Computed properties of Fe3NiB4 (Imm2)

The starting structure is that of FeB (I4_1/amd), with 1/4 of the Fe replaced by Ni in one ordered arrangement.

How was it computed?
The geometry is from PBEsol (VASP, 520 eV cutoff) under symmetry constraints. Values from the machine-learned potential MACE-MPA-0 and r2SCAN (VASP) follow a separate relaxation.

Computing times, on virtual CPUs of a shared server
Method | k-points | One run
PBEsol (VASP) | 12×12×12 | 5.6 min on 8 CPUs
r2SCAN (VASP) | 12×12×12 | 8.2 min on 16 CPUs
MACE-MPA-0 | n/a | under 1 s on 1 CPU
One run is the wall time to compute the 8-atom cell from scratch, at fixed geometry with those k-points, plus any analysis of its bands, orbitals and charges, which differs between methods.

The density of states is a broadened average over interpolated bands, and can be 20% or more from the value at the Fermi level itself. Bulk Fe3NiB4 was computed with parallel spins. At its relaxed geometry under PBEsol, one antiparallel start ends about 35 meV per magnetic atom higher, and no other order was tried.

Where are the atoms?
data_Fe3NiB4
_symmetry_space_group_name_H-M 'Imm2'
_symmetry_Int_Tables_number 44
_cell_length_a 2.912
_cell_length_b 2.912
_cell_length_c 14.664
_cell_angle_alpha 90
_cell_angle_beta 90
_cell_angle_gamma 90
loop_
_atom_site_label
_atom_site_fract_x
_atom_site_fract_y
_atom_site_fract_z
B1 0 0 0.34
B2 0 0.5 0.088
B3 0 0.5 0.4109
B4 0 0 0.6617
Fe1 0 0 0.8045
Fe2 0.5 0 0.4467
Fe3 0 0 0.1944
Ni1 0.5 0 0.0537

What is known of its stability?
At 0 K, MACE-MPA-0 finds no imaginary vibration in a supercell of 32 atoms.

What does the calculation predict?
Property | Method and value
Formation energy (eV/atom) | PBEsol gives −0.423, MACE-MPA-0 gives −0.321
Spin moment per atom (μB) | PBEsol gives 0.42, r2SCAN gives 0.62
Volume per atom (Å³) | PBEsol gives 7.77, MACE-MPA-0 gives 7.80
Bulk modulus (GPa) | MACE-MPA-0 gives 241
Density of states at E_F (states/eV per atom) | PBEsol gives 0.53, r2SCAN gives 0.46

It has no band gap in PBEsol, and the states at the Fermi level are mainly Fe d.